Relaxed structures: YbMnSb2

In YbMnSb2, one Sb atom in 16 (8-fold site) was replaced by Cd or Pb. All runs used one cell of 32 atoms, in which the atoms and the lattice relaxed.

YbMnSb2 (P4/nmm), spin-polarized, relaxed in r2SCAN (our DFT code):
{"group": "P4/nmm", "origin": 2, "cell": {"a": 4.313, "c": 10.65}, "sites": [["Mn", "2a", 0.25, 0.75, 0], ["Sb", "2b", 0.25, 0.75, 0.5], ["Sb", "2c", 0.25, 0.25, 0.8395], ["Yb", "2c", 0.25, 0.25, 0.2731]]}

YbMnSb2 (P4/nmm), spin-polarized, relaxed in PBEsol (VASP):
{"group": "P4/nmm", "origin": 2, "cell": {"a": 4.224, "c": 9.716}, "sites": [["Mn", "2a", 0.25, 0.75, 0], ["Sb", "2b", 0.25, 0.75, 0.5], ["Sb", "2c", 0.25, 0.25, 0.8346], ["Yb", "2c", 0.25, 0.25, 0.2578]]}

YbMnSb2 (P4/nmm), spin-polarized, relaxed in LDA (our DFT code):
{"group": "P4/nmm", "origin": 2, "cell": {"a": 4.194, "c": 9.72}, "sites": [["Mn", "2a", 0.25, 0.75, 0], ["Sb", "2b", 0.25, 0.75, 0.5], ["Sb", "2c", 0.25, 0.25, 0.8411], ["Yb", "2c", 0.25, 0.25, 0.255]]}

Cd substituting for Sb (8-fold site) in YbMnSb2 (P4/nmm), 1 in 16, spin-polarized, relaxed in r2SCAN (our DFT code):
{"group": "I-4m2", "cell": {"a": 8.621, "c": 21.278}, "sites": [["Cd", "2a", 0, 0, 0], ["Mn", "2c", 0, 0.5, 0.25], ["Mn", "2d", 0, 0.5, 0.75], ["Mn", "4e", 0, 0, 0.2489], ["Mn", "8h", 0.2484, 0.2516, 0.75], ["Sb", "2b", 0, 0, 0.5], ["Sb", "4f", 0, 0.5, 0.5], ["Sb", "8g", 0.2433, 0.2433, 0], ["Sb", "8i", 0, 0.2475, 0.3297], ["Sb", "8i", 0, 0.248, 0.8317], ["Yb", "8i", 0, 0.2507, 0.6115], ["Yb", "8i", 0, 0.262, 0.1155]]}

Cd substituting for Sb (8-fold site) in YbMnSb2 (P4/nmm), 1 in 16, spin-polarized, relaxed in PBEsol (VASP):
{"group": "I-4m2", "cell": {"a": 8.402, "c": 19.441}, "sites": [["Cd", "2a", 0, 0, 0], ["Mn", "2c", 0, 0.5, 0.25], ["Mn", "2d", 0, 0.5, 0.75], ["Mn", "4e", 0, 0, 0.2475], ["Mn", "8h", 0.2412, 0.2588, 0.75], ["Sb", "2b", 0, 0, 0.5], ["Sb", "4f", 0, 0.5, 0.0014], ["Sb", "8g", 0.2442, 0.2442, 0], ["Sb", "8i", 0, 0.2472, 0.837], ["Sb", "8i", 0, 0.2475, 0.3296], ["Yb", "8i", 0, 0.2489, 0.6197], ["Yb", "8i", 0, 0.2568, 0.1252]]}

Cd substituting for Sb (8-fold site) in YbMnSb2 (P4/nmm), 1 in 16, spin-polarized, relaxed in LDA (our DFT code):
{"group": "I-4m2", "cell": {"a": 8.368, "c": 19.382}, "sites": [["Cd", "2a", 0, 0, 0], ["Mn", "2c", 0, 0.5, 0.25], ["Mn", "2d", 0, 0.5, 0.75], ["Mn", "4e", 0, 0, 0.2489], ["Mn", "8h", 0.2477, 0.2523, 0.75], ["Sb", "2b", 0, 0, 0.5], ["Sb", "4f", 0, 0.5, 0.0004], ["Sb", "8g", 0.2441, 0.2441, 0], ["Sb", "8i", 0, 0.2474, 0.329], ["Sb", "8i", 0, 0.2476, 0.8317], ["Yb", "8i", 0, 0.2506, 0.6213], ["Yb", "8i", 0, 0.2577, 0.1245]]}

Pb substituting for Sb (8-fold site) in YbMnSb2 (P4/nmm), 1 in 16, spin-polarized, relaxed in r2SCAN (our DFT code):
{"group": "I-4m2", "cell": {"a": 8.652, "c": 21.28}, "sites": [["Mn", "2c", 0, 0.5, 0.25], ["Mn", "2d", 0, 0.5, 0.75], ["Mn", "4e", 0, 0, 0.2493], ["Mn", "8h", 0.2485, 0.2515, 0.75], ["Pb", "2a", 0, 0, 0], ["Sb", "2b", 0, 0, 0.5], ["Sb", "4f", 0, 0.5, 0.5001], ["Sb", "8g", 0.249, 0.249, 0.5], ["Sb", "8i", 0, 0.2488, 0.3296], ["Sb", "8i", 0, 0.2491, 0.8307], ["Yb", "8i", 0, 0.2502, 0.6133], ["Yb", "8i", 0, 0.2553, 0.1147]]}

Pb substituting for Sb (8-fold site) in YbMnSb2 (P4/nmm), 1 in 16, spin-polarized, relaxed in PBEsol (VASP) (doubtful):
{"group": "I-4m2", "cell": {"a": 8.454, "c": 19.424}, "sites": [["Mn", "2c", 0, 0.5, 0.25], ["Mn", "2d", 0, 0.5, 0.75], ["Mn", "4e", 0, 0, 0.2483], ["Mn", "8h", 0.2454, 0.2546, 0.75], ["Pb", "2a", 0, 0, 0], ["Sb", "2b", 0, 0, 0.5], ["Sb", "4f", 0, 0.5, 0.0011], ["Sb", "8g", 0.2493, 0.2493, 0.5], ["Sb", "8i", 0, 0.2482, 0.3308], ["Sb", "8i", 0, 0.25, 0.8345], ["Yb", "8i", 0, 0.2494, 0.6209], ["Yb", "8i", 0, 0.2537, 0.1242]]}

Pb substituting for Sb (8-fold site) in YbMnSb2 (P4/nmm), 1 in 16, spin-polarized, relaxed in LDA (our DFT code) (doubtful):
{"group": "I-4m2", "cell": {"a": 8.416, "c": 19.317}, "sites": [["Mn", "2c", 0, 0.5, 0.25], ["Mn", "2d", 0, 0.5, 0.75], ["Mn", "4e", 0, 0, 0.2494], ["Mn", "8h", 0.2482, 0.2518, 0.75], ["Pb", "2a", 0, 0, 0], ["Sb", "2b", 0, 0, 0.5], ["Sb", "4f", 0, 0.5, 0], ["Sb", "8g", 0.2487, 0.2487, 0.5], ["Sb", "8i", 0, 0.2484, 0.8307], ["Sb", "8i", 0, 0.2485, 0.3287], ["Yb", "8i", 0, 0.25, 0.6228], ["Yb", "8i", 0, 0.255, 0.1245]]}
